AlPdGa (P-6m2)

AlPdGa was derived from MgPdGa (P-6m2) by replacing Mg by Al.

Method
PBEsol: plane-wave DFT (our DFT code), gave the structure
HSE06: hybrid DFT (our DFT code), relaxed for itself

Computing times, on virtual CPUs of a shared AMD EPYC server
Method | k-points | One run
PBEsol (our DFT code) | 11×11×14 | 21 s on 1 CPU
r2SCAN (our DFT code) | 11×11×14 | 39 s on 1 CPU
HSE06 (our DFT code) | 9×9×11 | 40 s on 4 CPUs
RPA@r2SCAN (VASP) | n/a | not given
PBEsol+DMFT (w2dynamics) | 22×16×16 | not given
One run is the wall time to compute the 3-atom cell from scratch, at fixed geometry with those k-points, plus any analysis of its bands, orbitals and charges, which differs between methods. The RPA's time for a cell covers about twenty starts of its program, on the primitive cell and several k-meshes, which count as one run. DMFT's k-points and times are for primitive cells, which can have fewer atoms, and one run covers its bands and all the iterations of its loop.

A machine-learned potential finds that this structure, once disturbed, distorts and gains at least 140 meV per atom. The plasma energy is the unscreened one, from the bands' slopes on the Fermi surface, which was sampled on a fine grid of its own, and not on the k-mesh. It is not the plasmon's energy, which is shifted by transitions between bands. Among metals that have been measured, Drude fits to optical data mostly come within 10% of such values for simple and noble metals. They are up to about 40% lower for transition metals and their compounds, and lower still for strongly correlated ones. The mean over directions is a root mean square. The product ρλ of resistivity and mean free path follows from the Fermi surface alone, which was sampled on a fine grid of its own, and not on the k-mesh. It assumes one mean free path λ for all electrons, and gives neither ρ nor λ by itself. The smaller it is, the less resistivity a thin film's or wire's surfaces add. As a guide to real films it is rough: among metals that have been measured, fits to resistivity against thickness match it for some, and are larger for most, at times tenfold. The mean over directions is a harmonic one. HSE06 tends to make a metal's bands too wide and its moments too large, so a GGA is often nearer to measurement.

Properties
Property | Method and value
Formation energy (eV/atom) | PBEsol gives −0.370, HSE06 gives −0.436
Volume per atom (Å³) | PBEsol gives 15.20, HSE06 gives 15.45
Drude plasma energy (mean over directions), in eV | PBEsol gives 5.89
Resistivity times mean free path, ρλ (mean over directions), in 10⁻¹⁶ Ω m² | PBEsol gives 11.8

It has no band gap in PBEsol. It has none in HSE06 either. Local-orbital optB88-vdW in the program CP2K has no result, as it failed a test of convergence. Dynamical mean-field theory (PBEsol+DMFT in w2dynamics; U = 5.1 eV and J = 0.7 eV on Pd d) describes the paramagnet at 600 K. Such results depend on U and J. The paramagnet is a Fermi liquid. It has a mass enhancement of 1.0 and no large unscreened d moment.

Stability
At 0 K, PBEsol finds it unstable against strain, though r2SCAN in our DFT code finds no imaginary vibration at the zone centre. The RPA's numerical error is about 5 meV per atom in a crystal with a clear gap and 15 in one without, or at times three times that, so it doesn't resolve smaller differences. In RPA@r2SCAN (VASP), at the PBEsol geometry and so with some strain energy, this crystal's formation energy from the elements is −0.358 eV/atom.

Structure
The crystal is hexagonal (P-6m2). Its primitive cell in POSCAR format:
AlPdGa
1.0
4.335 0 0
-2.1675 3.7542 0
0 0 2.8011
Al Ga Pd
1 1 1
Direct
0 0 0
0.6667 0.3333 0.5
0.3333 0.6667 0.5